Relaxed structures: Cd3HgS3Se

Shear strain was applied to Cd3HgS3Se between [1-100] and [11-20]. The strain is the decrease of the right angle between them, in hundredths of a radian. Indices refer to the conventional cell of the ordered crystal (P3m1). Only the atoms relaxed in the strained cells.

Cd3HgS3Se (P3m1), +1.2% shear strain between [1-100] and [11-20], relaxed in PBE (VASP):
8
Lattice="3.6993 2.1505 0 -3.6737 2.1063 0 0 0 13.8856" pbc="T T T"
Cd -1.216 2.121 0.05
S -1.216 2.109 2.63
Cd 1.242 2.136 3.433
S 1.241 2.149 6.011
Cd -1.217 2.122 6.812
Se -1.215 2.107 9.506
Hg 1.242 2.136 10.548
S 1.241 2.148 13.138

Cd3HgS3Se (P3m1), +2.4% shear strain between [1-100] and [11-20], relaxed in PBE (VASP):
8
Lattice="3.712 2.1726 0 -3.661 2.0842 0 0 0 13.8856" pbc="T T T"
Cd -1.204 2.114 0.05
S -1.203 2.088 2.63
Cd 1.254 2.142 3.433
S 1.253 2.171 6.011
Cd -1.205 2.118 6.812
Se -1.201 2.084 9.506
Hg 1.258 2.142 10.548
S 1.253 2.168 13.138

Cd3HgS3Se (P3m1), +3.6% shear strain between [1-100] and [11-20], relaxed in PBE (VASP):
8
Lattice="3.7248 2.1948 0 -3.6482 2.062 0 0 0 13.8856" pbc="T T T"
Cd -1.193 2.109 0.05
S -1.19 2.067 2.63
Cd 1.267 2.148 3.433
S 1.263 2.193 6.011
Cd -1.195 2.113 6.812
Se -1.185 2.06 9.506
Hg 1.275 2.147 10.548
S 1.265 2.189 13.137
